Relaxed structures: PbS

In PbS, every Pb atom was replaced by Ge or Sn. Each began in the structure of PbS, and the atoms and the lattice relaxed within its symmetry.

PbS (Fm-3m), relaxed in WC (ABINIT):
{"group": "Fm-3m", "cell": {"a": 5.906}, "sites": [["Pb", "4a", 0, 0, 0], ["S", "4b", 0, 0, 0.5]]}

PbS (Fm-3m), relaxed in rSCAN (GPAW):
{"group": "Fm-3m", "cell": {"a": 5.967}, "sites": [["Pb", "4a", 0, 0, 0], ["S", "4b", 0, 0, 0.5]]}

PbS (Fm-3m), relaxed in rev-vdW-DF2 (CP2K):
{"group": "Fm-3m", "cell": {"a": 6.049}, "sites": [["Pb", "4b", 0, 0, 0.5], ["S", "4a", 0, 0, 0]]}

GeS (Fm-3m), unstable to distortion according to a learned potential, relaxed in r2SCAN (VASP):
{"group": "Fm-3m", "cell": {"a": 5.389}, "sites": [["Ge", "4a", 0, 0, 0], ["S", "4b", 0, 0, 0.5]]}

GeS (Fm-3m), unstable to distortion according to a learned potential, relaxed in WC (ABINIT):
{"group": "Fm-3m", "cell": {"a": 5.35}, "sites": [["Ge", "4a", 0, 0, 0], ["S", "4b", 0, 0, 0.5]]}

GeS (Fm-3m), unstable to distortion according to a learned potential, relaxed in rSCAN (GPAW):
{"group": "Fm-3m", "cell": {"a": 5.383}, "sites": [["Ge", "4a", 0, 0, 0], ["S", "4b", 0, 0, 0.5]]}

GeS (Fm-3m), unstable to distortion according to a learned potential, relaxed in rev-vdW-DF2 (CP2K):
{"group": "Fm-3m", "cell": {"a": 5.471}, "sites": [["Ge", "4a", 0, 0, 0], ["S", "4b", 0, 0, 0.5]]}

SnS (Fm-3m), unstable to distortion according to a learned potential, relaxed in WC (ABINIT):
{"group": "Fm-3m", "cell": {"a": 5.75}, "sites": [["S", "4a", 0, 0, 0], ["Sn", "4b", 0, 0, 0.5]]}

SnS (Fm-3m), unstable to distortion according to a learned potential, relaxed in rSCAN (GPAW):
{"group": "Fm-3m", "cell": {"a": 5.808}, "sites": [["S", "4b", 0, 0, 0.5], ["Sn", "4a", 0, 0, 0]]}

SnS (Fm-3m), unstable to distortion according to a learned potential, relaxed in rev-vdW-DF2 (CP2K):
{"group": "Fm-3m", "cell": {"a": 5.898}, "sites": [["S", "4a", 0, 0, 0], ["Sn", "4b", 0, 0, 0.5]]}

SnS (Fm-3m), held on the lattice of PbS, relaxed in r2SCAN (VASP):
{"group": "Fm-3m", "cell": {"a": 5.974}, "sites": [["S", "4a", 0, 0, 0], ["Sn", "4b", 0, 0, 0.5]]}

SnS (Fm-3m), held on the lattice of PbS, relaxed in WC (ABINIT):
{"group": "Fm-3m", "cell": {"a": 5.906}, "sites": [["S", "4b", 0, 0, 0.5], ["Sn", "4a", 0, 0, 0]]}

SnS (Fm-3m), held on the lattice of PbS, relaxed in rSCAN (GPAW):
{"group": "Fm-3m", "cell": {"a": 5.967}, "sites": [["S", "4b", 0, 0, 0.5], ["Sn", "4a", 0, 0, 0]]}

SnS (Fm-3m), held on the lattice of PbS, relaxed in rev-vdW-DF2 (CP2K):
{"group": "Fm-3m", "cell": {"a": 6.049}, "sites": [["S", "4b", 0, 0, 0.5], ["Sn", "4a", 0, 0, 0]]}
